Relaxed structures: Pb3ZrTi2O9

One point defect at a time was put into Pb3ZrTi2O9: Zr-on-Ti antisite (5-fold site); Pb vacancy (8-fold site); Pb vacancy (6-fold site). The perfect cell has 30 atoms. Its lattice was held, and the atoms relaxed.

Pb3ZrTi2O9 (Pm), relaxed in vdW-DF-cx (SIESTA):
{"group": "Pm", "cell": {"a": 5.735, "b": 3.996, "c": 8.956, "beta": 106.97}, "sites": [["O", "1a", 0.1704, 0, 0.331], ["O", "1a", 0.511, 0, 0.0133], ["O", "1a", 0.8132, 0, 0.6614], ["O", "1b", 0.0078, 0.5, 0.4927], ["O", "1b", 0.1962, 0.5, 0.85], ["O", "1b", 0.3409, 0.5, 0.1723], ["O", "1b", 0.5014, 0.5, 0.5042], ["O", "1b", 0.6624, 0.5, 0.8424], ["O", "1b", 0.8421, 0.5, 0.1719], ["Pb", "1a", 0.0738, 0, 0.0393], ["Pb", "1a", 0.3953, 0, 0.7051], ["Pb", "1a", 0.732, 0, 0.3443], ["Ti", "1b", 0.2154, 0.5, 0.3544], ["Ti", "1b", 0.543, 0.5, 0.0227], ["Zr", "1b", 0.8754, 0.5, 0.685]]}

A neutral Zr-on-Ti antisite (5-fold site) in Pb3ZrTi2O9 (Pm), 30-atom cell, relaxed in r2SCAN (VASP):
30
Lattice="-5.8367 3.9808 0.0882 -5.8367 -3.9808 0.0882 3.657 0 8.6276" pbc="T T T"
O -2.932 0.013 0.091
O -8.769 -0.013 0.18
Ti -8.567 1.99 0.318
Ti -8.515 -1.99 0.368
Pb -5.388 0.074 0.409
Pb -11.225 -0.074 0.497
O -4.262 -1.99 1.414
O -7.253 1.99 1.548
O -4.262 1.99 1.519
O -7.198 -1.99 1.586
O 0.22 -0.077 2.82
O -5.617 0.077 2.908
Pb -2.231 -0.077 3.119
Zr -5.34 -1.99 3.165
Pb -8.067 0.077 3.207
Ti -5.283 1.99 3.215
O -1.144 1.99 4.291
O -6.884 1.99 4.351
O -4.02 1.99 4.438
O -3.886 -1.99 4.453
O -2.545 0.002 5.816
O -8.381 -0.002 5.904
Zr -2.2 -1.99 6.014
Zr -2.21 1.99 6.026
Pb 0.846 -0.002 6.228
Pb -4.991 0.002 6.316
O -0.713 -1.99 7.321
O -3.857 1.99 7.33
O -3.835 -1.99 7.367
O -0.768 1.99 7.385

A neutral Zr-on-Ti antisite (5-fold site) in Pb3ZrTi2O9 (Pm), 30-atom cell, relaxed in PBEsol (VASP):
30
Lattice="-5.7826 3.9677 0.1249 -5.7826 -3.9677 0.1249 3.5673 0 8.532" pbc="T T T"
O -2.889 0.011 0.128
O -8.672 -0.011 0.253
Ti -8.441 -1.984 0.407
Pb -5.347 0.071 0.423
Ti -8.479 1.984 0.368
Pb -11.13 -0.071 0.548
O -4.212 -1.984 1.442
O -4.221 1.984 1.543
O -7.118 -1.984 1.629
O -7.156 1.984 1.601
O 0.196 -0.076 2.796
O -5.586 0.076 2.921
Pb -2.253 -0.077 3.079
Zr -5.331 -1.984 3.156
Pb -8.035 0.077 3.204
Ti -5.27 1.984 3.205
O -1.175 1.984 4.258
O -6.852 1.984 4.365
O -4.016 1.984 4.444
O -3.888 -1.984 4.462
O -2.571 0.001 5.797
O -8.353 -0.001 5.922
Zr -2.22 -1.984 5.969
Zr -2.235 1.984 5.981
Pb 0.791 -0.001 6.148
Pb -4.991 0.001 6.272
O -3.84 -1.984 7.334
O -0.737 -1.984 7.286
O -3.857 1.984 7.301
O -0.789 1.984 7.343

A neutral Zr-on-Ti antisite (5-fold site) in Pb3ZrTi2O9 (Pm), 30-atom cell, relaxed in vdW-DF-cx (SIESTA):
30
Lattice="-5.7312 3.9964 0.2016 -5.7312 -3.9964 0.2016 3.4206 0 8.4512" pbc="T T T"
O -2.82 0.008 0.204
O -8.552 -0.008 0.406
Pb -5.376 0.057 0.438
Ti -8.389 -1.998 0.472
Ti -8.389 1.998 0.466
Pb -11.107 -0.057 0.64
O -4.107 -1.998 1.56
O -4.159 1.998 1.628
O -7.043 -1.998 1.723
O -7.023 1.998 1.706
O 0.179 -0.072 2.8
Pb -2.363 -0.051 3.005
O -5.553 0.072 3.002
Zr -5.355 -1.998 3.187
Pb -8.094 0.051 3.207
Ti -5.305 1.998 3.22
O -1.213 1.998 4.274
O -6.842 1.998 4.453
O -4.044 1.998 4.502
O -3.952 -1.998 4.566
Zr -2.273 -1.998 5.946
O -2.599 0 5.882
Pb 0.661 0.006 6.034
Zr -2.317 1.998 5.958
O -8.33 0 6.084
Pb -5.07 -0.006 6.235
O -0.813 -1.998 7.324
O -0.855 1.998 7.347
O -3.874 -1.998 7.38
O -3.889 1.998 7.351

A neutral Pb vacancy (8-fold site) in Pb3ZrTi2O9 (Pm), 30-atom cell, relaxed in r2SCAN (VASP):
29
Lattice="-5.8367 3.9808 0.0882 -5.8367 -3.9808 0.0882 3.657 0 8.6276" pbc="T T T"
Ti -2.643 -1.854 0.233
Ti -2.643 1.854 0.233
O -8.741 0 0.32
Pb -5.436 0 0.421
Pb -10.954 0 0.741
O -6.996 -2.318 1.3
O -6.996 2.318 1.3
O -4.172 -1.987 1.556
O -4.172 1.987 1.556
O -5.567 0 2.849
O 0.434 0 2.779
Ti -5.234 -1.929 3.243
Pb -2.065 0 3.232
Ti -5.234 1.929 3.243
Pb -8.007 0 3.281
O -6.83 -1.985 4.285
O -6.83 1.985 4.285
O -3.918 -1.837 4.396
O -3.918 1.837 4.396
O -8.231 0 5.57
O -2.189 0 5.845
Zr -2.453 -2.012 6.025
Zr -2.453 2.012 6.025
Pb -5.385 0 6.422
O -4.053 -1.872 7.262
O -4.053 1.872 7.262
O -1.211 -2.48 7.605
O -1.211 2.48 7.605
O 0.563 0 8.663

A neutral Pb vacancy (8-fold site) in Pb3ZrTi2O9 (Pm), 30-atom cell, relaxed in PBEsol (VASP):
29
Lattice="-5.7826 3.9677 0.1249 -5.7826 -3.9677 0.1249 3.5673 0 8.532" pbc="T T T"
Ti -2.623 -1.85 0.242
Ti -2.623 1.85 0.242
O -8.637 0 0.427
Pb -5.405 0 0.423
Pb -10.861 0 0.811
O -6.907 -2.327 1.343
O -6.907 2.327 1.343
O -4.114 -1.957 1.593
O -4.114 1.957 1.593
O -5.586 0 2.835
O 0.438 0 2.782
Ti -5.24 -1.917 3.233
Pb -2.107 0 3.199
Ti -5.24 1.917 3.233
Pb -8.005 0 3.277
O -6.825 -1.972 4.288
O -6.825 1.972 4.288
O -3.943 -1.783 4.406
O -3.943 1.783 4.406
O -8.211 0 5.588
O -2.155 0 5.81
Zr -2.457 -1.998 5.978
Zr -2.457 1.998 5.978
Pb -5.374 0 6.369
O -4.039 -1.833 7.238
O -4.039 1.833 7.238
O -1.207 -2.455 7.557
O -1.207 2.455 7.557
O 0.518 0 8.559

A neutral Pb vacancy (8-fold site) in Pb3ZrTi2O9 (Pm), 30-atom cell, relaxed in vdW-DF-cx (SIESTA):
29
Lattice="-5.7312 3.9964 0.2016 -5.7312 -3.9964 0.2016 3.4206 0 8.4512" pbc="T T T"
Ti -2.643 -1.859 0.237
Ti -2.643 1.859 0.237
Pb -5.48 0 0.419
O -8.503 0 0.652
Pb -10.821 0 0.925
O -6.825 -2.35 1.461
O -6.825 2.35 1.461
O -4.019 -1.913 1.707
O -4.019 1.913 1.707
O 0.473 0 2.806
O -5.657 0 2.886
Pb -2.285 0 3.107
Ti -5.31 -1.921 3.263
Pb -8.15 0 3.29
Ti -5.31 1.921 3.263
O -6.855 -1.994 4.364
O -6.855 1.994 4.364
O -4.01 -1.707 4.47
O -4.01 1.707 4.47
O -8.192 0 5.77
O -2.132 0 5.914
Zr -2.483 -1.997 5.967
Zr -2.483 1.997 5.967
Pb -5.394 0 6.256
O -4.036 -1.8 7.293
O -4.036 1.8 7.293
O -1.165 -2.399 7.563
O -1.165 2.399 7.563
O 0.435 0 8.46

A neutral Pb vacancy (6-fold site) in Pb3ZrTi2O9 (Pm), 30-atom cell, relaxed in r2SCAN (VASP):
29
Lattice="-5.8367 3.9808 0.0882 -5.8367 -3.9808 0.0882 3.657 0 8.6276" pbc="T T T"
Ti -8.508 -2.067 0.337
O -8.665 0 0.277
Ti -8.508 2.067 0.337
Pb -5.531 0 0.434
Pb -10.935 0 0.713
O -7.031 -2.367 1.29
O -7.031 2.367 1.29
O -4.188 -1.975 1.55
O -4.188 1.975 1.55
O 0.405 0 2.733
O -5.529 0 2.918
Pb -2.005 0 3.024
Ti -5.213 -1.859 3.248
Ti -5.213 1.859 3.248
O -3.917 -1.76 4.427
O -0.857 -1.819 4.399
O -3.917 1.76 4.427
O -0.857 1.819 4.399
O -8.634 0 5.78
Zr -2.283 -2.04 5.901
Zr -2.283 2.04 5.901
Pb 0.753 0 6.066
O -2.447 0 6.198
Pb -5.071 0 6.328
O -4.109 -2.022 7.221
O -4.109 2.022 7.221
O -1.181 -2.452 7.586
O -1.181 2.452 7.586
O 0.484 0 8.574

A neutral Pb vacancy (6-fold site) in Pb3ZrTi2O9 (Pm), 30-atom cell, relaxed in vdW-DF-cx (SIESTA):
29
Lattice="-5.7312 3.9964 0.2016 -5.7312 -3.9964 0.2016 3.4206 0 8.4512" pbc="T T T"
Pb -5.503 0 0.406
Ti -8.368 -2.059 0.481
O -8.439 0 0.51
Ti -8.368 2.059 0.481
Pb -10.787 0 0.96
O -6.852 -2.345 1.468
O -6.852 2.345 1.468
O -4.072 -1.92 1.674
O -4.072 1.92 1.674
O 0.389 0 2.809
O -5.642 0 2.971
Pb -2.194 0 2.987
Ti -5.266 -1.842 3.248
Ti -5.266 1.842 3.248
O -0.934 -1.828 4.392
O -0.934 1.828 4.392
O -3.96 -1.622 4.451
O -3.96 1.622 4.451
O -8.555 0 5.827
Zr -2.394 -2.046 5.86
Pb 0.494 0 5.88
Zr -2.394 2.046 5.86
O -2.342 0 6.243
Pb -5.215 0 6.275
O -4.131 -2 7.221
O -4.131 2 7.221
O -1.193 -2.414 7.53
O -1.193 2.414 7.53
O 0.365 0 8.441
